Relaxed structures: Ba3Ca

One point defect at a time was put into Ba3Ca: Ba vacancy; C interstitial. The perfect cell has 24 atoms. Its lattice was held, and the atoms relaxed.

Ba3Ca (P63/mmc), relaxed in PBE+D4 (CP2K):
{"group": "P6_3/mmc", "cell": {"a": 8.656, "c": 7.153}, "sites": [["Ba", "6h", 0.1691, 0.3382, 0.75], ["Ca", "2c", "1/3", "2/3", 0.25]]}

A neutral Ba vacancy in Ba3Ca (P63/mmc), 24-atom cell, relaxed in r2SCAN (VASP):
23
Lattice="4.3717 7.572 -7.2256 4.3717 -7.572 -7.2256 -8.7434 0 -7.2256" pbc="T T T"
Ba 0.03 -2.501 -16.27
Ba -2.151 1.276 -16.245
Ca 0.09 -4.954 -12.791
Ba 2.218 -1.202 -12.755
Ba 0.124 2.607 -12.773
Ba -2.269 -1.237 -12.684
Ba 6.538 -1.347 -12.606
Ca -4.313 2.558 -12.645
Ba -4.303 -5.05 -12.535
Ca 4.498 2.555 -12.498
Ba -2.052 6.376 -12.517
Ba -0.197 -2.744 -9.062
Ba -2.221 1.275 -9.083
Ba 1.897 -6.371 -9.002
Ca 4.305 -2.562 -9.032
Ca -4.498 -2.391 -9.027
Ba 2.212 1.183 -9.021
Ba -6.613 1.324 -9.043
Ca 0.052 4.873 -9.038
Ba 4.365 5.011 -8.982
Ba 2.22 -1.304 -5.434
Ba -2.119 -1.223 -5.419
Ba -0.019 2.574 -5.405

A neutral Ba vacancy in Ba3Ca (P63/mmc), 24-atom cell, relaxed in PBE (VASP):
23
Lattice="4.3287 7.4975 -7.1222 4.3287 -7.4975 -7.1222 -8.6574 0 -7.1222" pbc="T T T"
Ba 0.022 -2.482 -16.036
Ba -2.138 1.26 -16.014
Ca 0.079 -4.918 -12.6
Ba 2.194 -1.203 -12.558
Ba 0.105 2.566 -12.576
Ba -2.23 -1.224 -12.5
Ca -4.286 2.524 -12.464
Ba -4.273 -4.996 -12.369
Ba 6.483 -1.319 -12.428
Ba -2.054 6.305 -12.352
Ca 4.437 2.527 -12.328
Ba 1.918 -6.306 -8.875
Ba -0.174 -2.684 -8.93
Ca 4.268 -2.534 -8.903
Ca -4.44 -2.365 -8.897
Ba 2.184 1.187 -8.895
Ba -6.538 1.298 -8.91
Ba -2.189 1.27 -8.945
Ca 0.061 4.835 -8.908
Ba 4.334 4.967 -8.86
Ba 2.188 -1.287 -5.356
Ba -2.114 -1.22 -5.342
Ba -0.021 2.539 -5.327

A neutral C interstitial in Ba3Ca (P63/mmc), 24-atom cell, relaxed in r2SCAN (VASP):
{"group": "P-1", "cell": {"a": 11.343, "b": 11.343, "c": 11.343, "alpha": 83.76, "beta": 83.76, "gamma": 83.76}, "sites": [["Ba", "2i", 0.0765, 0.4227, 0.2288], ["Ba", "2i", 0.0809, 0.2738, 0.9185], ["Ba", "2i", 0.0868, 0.9294, 0.7453], ["Ba", "2i", 0.2496, 0.4154, 0.5712], ["Ba", "2i", 0.2518, 0.9202, 0.0835], ["Ba", "2i", 0.2534, 0.0846, 0.4125], ["Ba", "2i", 0.4036, 0.7512, 0.5899], ["Ba", "2i", 0.4271, 0.5841, 0.2464], ["Ba", "2i", 0.4351, 0.2504, 0.0811], ["C", "1c", 0, 0.5, 0], ["Ca", "2i", 0.0864, 0.7518, 0.4183], ["Ca", "2i", 0.2058, 0.5723, 0.9305], ["Ca", "2i", 0.4193, 0.0889, 0.7472]]}

A neutral C interstitial in Ba3Ca (P63/mmc), 24-atom cell, relaxed in PBE (VASP):
{"group": "P-1", "cell": {"a": 11.211, "b": 11.211, "c": 11.211, "alpha": 83.95, "beta": 83.95, "gamma": 83.95}, "sites": [["Ba", "2i", 0.0809, 0.9204, 0.7294], ["Ba", "2i", 0.0818, 0.4315, 0.2501], ["Ba", "2i", 0.0841, 0.2522, 0.9192], ["Ba", "2i", 0.2309, 0.0781, 0.4233], ["Ba", "2i", 0.247, 0.4256, 0.5848], ["Ba", "2i", 0.2542, 0.9135, 0.0727], ["Ba", "2i", 0.4118, 0.5935, 0.2496], ["Ba", "2i", 0.4134, 0.2534, 0.0836], ["Ba", "2i", 0.426, 0.7512, 0.5849], ["C", "1b", 0, 0, 0.5], ["Ca", "2i", 0.0707, 0.7915, 0.428], ["Ca", "2i", 0.252, 0.5807, 0.9121], ["Ca", "2i", 0.4182, 0.087, 0.7527]]}
